Relaxed structures: HfSnO4

Films of HfSnO4 with (001) faces were cut to different thicknesses. Each has the bulk's composition, and bare surfaces. Indices refer to the conventional cell of the ordered crystal (P21/c). On the tetragonal axes of the simpler crystal in which Sn and Hf aren't told apart, (001) is of the type {101}. The in-plane lattice was held at the bulk's, and all atoms relaxed.

The (001) surface of HfSnO4 (P21/c), 5.3 Å film, relaxed in r2SCAN (VASP):
12
Lattice="4.7898 0 0 0 5.7771 0 0 0 17.2932" pbc="T T F"
O 3.349 3.018 6.516
O 3.789 0.15 6.575
Hf 4.558 1.741 7.372
Sn 2.619 4.597 7.428
O 0.973 3.512 7.957
O 1.476 0.579 8.075
O 3.871 1.932 9.218
O 3.368 4.776 9.336
Hf 2.163 0.771 9.921
Sn 0.224 3.692 9.865
O 1.394 2.361 10.719
O 0.954 5.271 10.777

The (001) surface of HfSnO4 (P21/c), 5.3 Å film, relaxed in PBEsol (VASP):
12
Lattice="4.7899 0 0 0 5.7798 0 0 0 17.2932" pbc="T T F"
O 3.352 3.013 6.506
O 3.784 0.156 6.575
Hf 4.556 1.742 7.384
Sn 2.633 4.59 7.431
O 0.972 3.51 7.945
O 1.468 0.58 8.073
O 3.863 1.933 9.22
O 3.367 4.782 9.348
Hf 2.161 0.771 9.909
Sn 0.238 3.703 9.863
O 1.389 2.357 10.718
O 0.957 5.279 10.788

The (001) surface of HfSnO4 (P21/c), 8.0 Å film, relaxed in r2SCAN (VASP):
18
Lattice="4.7898 0 0 0 5.7771 0 0 0 19.9603" pbc="T T F"
O 3.779 0.157 6.593
O 3.304 3.028 6.556
Hf 4.602 1.75 7.33
Sn 2.513 4.627 7.405
O 1.479 0.584 8.095
O 0.915 3.517 8.078
O 3.882 1.902 9.175
O 3.321 4.786 9.281
Hf 2.395 0.712 9.98
Sn 0 3.6 9.98
O 1.469 2.414 10.679
O 0.908 5.298 10.785
O 3.311 0.839 11.866
O 3.875 3.683 11.882
Sn 2.277 2.573 12.555
Hf 0.188 5.45 12.63
O 1.011 1.266 13.367
O 1.486 4.172 13.404

The (001) surface of HfSnO4 (P21/c), 8.0 Å film, relaxed in PBEsol (VASP):
18
Lattice="4.7899 0 0 0 5.7798 0 0 0 19.9603" pbc="T T F"
O 3.777 0.162 6.594
O 3.304 3.023 6.552
Hf 4.606 1.75 7.335
Sn 2.519 4.625 7.406
O 1.477 0.585 8.1
O 0.912 3.513 8.072
O 3.883 1.897 9.173
O 3.317 4.788 9.289
Hf 2.395 0.712 9.98
Sn 0 3.602 9.98
O 1.473 2.415 10.671
O 0.907 5.306 10.788
O 3.313 0.838 11.86
O 3.878 3.69 11.889
Sn 2.271 2.579 12.555
Hf 0.184 5.453 12.625
O 1.013 1.262 13.367
O 1.485 4.18 13.408

The (001) surface of HfSnO4 (P21/c), 10.7 Å film, relaxed in r2SCAN (VASP):
24
Lattice="4.7898 0 0 0 5.7771 0 0 0 22.6274" pbc="T T F"
O 3.336 3.038 6.541
O 3.784 0.164 6.58
Hf 4.594 1.749 7.342
Sn 2.553 4.622 7.413
O 1.479 0.579 8.072
O 0.961 3.499 8.082
O 3.889 1.92 9.19
O 3.349 4.813 9.287
Hf 2.315 0.726 9.954
Sn 0.064 3.621 9.971
O 1.5 2.428 10.782
O 0.916 5.297 10.817
O 3.311 0.815 11.811
O 3.895 3.684 11.845
Sn 2.459 2.491 12.657
Hf 4.71 5.386 12.673
O 0.954 1.299 13.34
O 1.494 4.191 13.438
O 3.356 2.613 14.545
O 3.874 5.533 14.555
Sn 0.158 1.489 15.214
Hf 2.199 4.363 15.285
O 1.389 0.171 16.047
O 0.941 3.074 16.087

The (001) surface of HfSnO4 (P21/c), 10.7 Å film, relaxed in PBEsol (VASP):
24
Lattice="4.7899 0 0 0 5.7798 0 0 0 22.6274" pbc="T T F"
O 3.336 3.03 6.536
O 3.782 0.165 6.581
Hf 4.594 1.746 7.35
Sn 2.562 4.617 7.415
O 1.476 0.576 8.072
O 0.96 3.492 8.076
O 3.889 1.916 9.191
O 3.346 4.817 9.298
Hf 2.307 0.726 9.949
Sn 0.069 3.626 9.97
O 1.505 2.428 10.778
O 0.915 5.305 10.825
O 3.31 0.81 11.802
O 3.9 3.686 11.849
Sn 2.464 2.489 12.657
Hf 4.702 5.388 12.678
O 0.951 1.298 13.33
O 1.494 4.199 13.436
O 3.355 2.623 14.552
O 3.871 5.538 14.556
Sn 0.167 1.497 15.213
Hf 2.199 4.368 15.277
O 1.387 0.17 16.046
O 0.941 3.084 16.092
